Relaxed structures: Ga7AlP8

The amount of C in Ga7AlP8 was varied, by putting it in place of one P atom (site 4 of 4) in cells of 32 and 16 atoms. In each cell the atoms and the lattice relaxed.

C substituting for P (site 4 of 4) in Ga7AlP8 (P-4m2), 6.25% C, relaxed in PBEsol:
32
Lattice="3.81 -3.8123 0 3.81 3.8123 0 -3.81 0 21.4914" pbc="T T T"
Ga 0.007 0 0.027
Ga 3.803 0 0.027
P 3.81 -1.906 1.396
P 3.81 1.906 1.396
Ga 1.905 -1.925 2.774
Ga 1.905 1.925 2.774
P 1.905 0 4.106
P 5.715 0 4.171
Ga 0.041 0 5.531
Ga 3.769 0 5.531
P 3.81 -1.906 6.88
P 3.81 1.906 6.88
Ga 1.905 -2.13 8.298
Ga 1.905 2.13 8.298
P 1.905 0 9.412
C 5.715 0 9.412
Al -0.234 0 10.507
Al 4.044 0 10.507
P 0 -1.906 11.922
P 0 1.906 11.922
Ga 1.905 -1.865 13.276
Ga 1.905 1.865 13.276
P -1.905 0 14.633
P 1.905 0 14.698
Ga -0.019 0 16.029
Ga 3.829 0 16.029
P 0 -1.906 17.408
P 0 1.906 17.408
Ga 1.905 -1.899 18.775
Ga 1.905 1.899 18.775
P -1.905 0 20.139
P 1.905 0 20.155

C substituting for P (site 4 of 4) in Ga7AlP8 (P-4m2), 12.5% C, relaxed in PBEsol:
16
Lattice="-3.782 0 0 0 -3.7795 0 0 0 21.163" pbc="T T T"
Ga 0 0 0.057
P 0 -1.89 1.438
Ga -1.891 -1.89 2.822
P -1.891 0 4.198
Ga 0 0 5.595
P 0 -1.89 6.949
Ga -1.891 -1.89 8.404
C -1.891 0 9.279
Al 0 0 10.102
P 0 -1.89 11.566
Ga -1.891 -1.89 12.919
P -1.891 0 14.322
Ga 0 0 15.692
P 0 -1.89 17.081
Ga -1.891 -1.89 18.457
P -1.891 0 19.841
